Trigonal CaMgAg3AuIn2 from first principles

This crystal was built from CaMgAu4In2 (R-3m) by replacing 75% of the Au by Ag in an ordered pattern, then rearranging the Ag and Au atoms into a pattern of space group R-3m.

Method
Structure relaxed by PBEsol in the program VASP. Relaxed separately: the machine-learned potential SevenNet-0.

Computing times, on virtual CPUs of a shared Intel Xeon server
Method | k-points | One run
PBEsol (VASP) | 7×7×2 | 2.7 min on 6 CPUs
r2SCAN (VASP) | 7×7×2 | 4.6 min on 6 CPUs
rMS-RPBEl (VASP) | 7×7×2 | 5.2 min on 6 CPUs
SevenNet-0 | n/a | under 1 s on 1 CPU
One run is the wall time to compute the 16-atom cell from scratch, at fixed geometry with those k-points, plus any analysis of its bands, orbitals and charges, which differs between methods.

The density of states is a broadened average over interpolated bands, and can be 20% or more from the value at the Fermi level itself. The k-mesh alone can make changes of about 3% in the density of states, so its trend here is hardly resolved.

Properties
Property | Method and value
Formation energy (eV/atom) | PBEsol gives −0.303, SevenNet-0 gives −0.291
Volume per atom (Å³) | PBEsol gives 19.67, SevenNet-0 gives 20.89
Density of states within 0.4 eV of E_F (states/eV per atom) | PBEsol gives 0.32

It has no band gap in PBEsol.

Stability
At 0 K, SevenNet-0 finds almost no stiffness against one strain. In PBEsol another ordering, of space group R3m, lies 7 meV/atom lower.

Structure
The crystal is trigonal (R-3m). Its primitive cell in extended XYZ format, in Å:
16
Lattice="-2.4054 4.1115 -0.0001 -2.3579 -4.1388 -0.0211 -2.4448 -1.4297 16.0046" pbc="T T T"
Mg -2.39 -1.398 4.267
Mg -4.813 -0.056 11.845
Ca -4.78 -2.796 8.045
Ca -4.761 -0.026 0.043
In -4.787 -0.041 6.054
In -4.807 -2.812 14.058
In -2.396 1.358 2.054
In -2.416 -1.413 10.058
Ag -4.774 -0.034 3.142
Ag -2.428 -1.42 12.969
Ag -2.378 -1.391 1.505
Ag -4.801 -0.049 9.044
Ag -2.402 -1.405 7.068
Ag -4.825 -0.063 14.607
Au -4.794 -2.804 11.149
Au -2.409 1.35 4.963